Relaxed structures: Ni3Fe

The outermost plane of Ni on both faces of a (111) film of Ni3Fe was replaced by Co, Pd or Pt. The film has 16 atoms in its cell. They relaxed, at the in-plane lattice that an earlier step gave it.

A (111) film of Ni3Fe, about 8 Å thick, with Pd for the outermost Ni, spin-polarized, relaxed in PBEsol:
16
Lattice="4.933 0 0 -2.4665 4.2721 0 0 0 18.9718" pbc="T T F"
Pd 0 1.424 6.247
Pd -1.233 3.56 6.247
Pd 1.233 3.56 6.247
Fe 2.467 1.424 6.55
Fe 0 2.848 8.406
Ni 1.224 0.707 8.501
Ni 3.709 0.707 8.501
Ni 2.466 2.859 8.501
Ni -1.224 2.141 10.471
Ni 1.224 2.141 10.471
Ni 0 4.262 10.471
Fe 0 0 10.566
Fe 2.467 1.424 12.422
Pd 0 1.424 12.725
Pd -1.234 3.56 12.725
Pd 1.234 3.56 12.725
